Relaxed structures: SrCaTiO4

Biaxial strain was applied to SrCaTiO4 in the (001) plane. Positive strain is tensile. The atoms and the rest of the lattice relaxed, so that the only stress is the imposed one.

SrCaTiO4 (I4mm), -1% biaxial strain in the (001) plane, relaxed in PBE (Quantum ESPRESSO):
{"group": "I4mm", "cell": {"a": 3.849, "c": 12.407}, "sites": [["Ca", "2a", 0, 0, 0.3541], ["O", "2a", 0, 0, 0.1655], ["O", "2a", 0, 0, 0.8407], ["O", "4b", 0, 0.5, 0.4974], ["Sr", "2a", 0, 0, 0.6475], ["Ti", "2a", 0, 0, 0.9973]]}

SrCaTiO4 (I4mm), -2% biaxial strain in the (001) plane, relaxed in PBE (Quantum ESPRESSO):
{"group": "I4mm", "cell": {"a": 3.81, "c": 12.499}, "sites": [["Ca", "2a", 0, 0, 0.3533], ["O", "2a", 0, 0, 0.1656], ["O", "2a", 0, 0, 0.8408], ["O", "4b", 0, 0.5, 0.4976], ["Sr", "2a", 0, 0, 0.6482], ["Ti", "2a", 0, 0, 0.9971]]}

SrCaTiO4 (I4mm), -3% biaxial strain in the (001) plane, relaxed in PBE (Quantum ESPRESSO):
{"group": "I4mm", "cell": {"a": 3.771, "c": 12.597}, "sites": [["Ca", "2a", 0, 0, 0.3523], ["O", "2a", 0, 0, 0.1659], ["O", "2a", 0, 0, 0.8409], ["O", "4b", 0, 0.5, 0.4978], ["Sr", "2a", 0, 0, 0.6488], ["Ti", "2a", 0, 0, 0.9966]]}

SrCaTiO4 (I4mm), -3% biaxial strain in the (001) plane, other dimensions held, relaxed in PBE (Quantum ESPRESSO):
{"group": "I4mm", "cell": {"a": 3.771, "c": 12.319}, "sites": [["Ca", "2a", 0, 0, 0.3533], ["O", "2a", 0, 0, 0.1664], ["O", "2a", 0, 0, 0.8397], ["O", "4b", 0, 0.5, 0.4975], ["Sr", "2a", 0, 0, 0.6482], ["Ti", "2a", 0, 0, 0.9975]]}
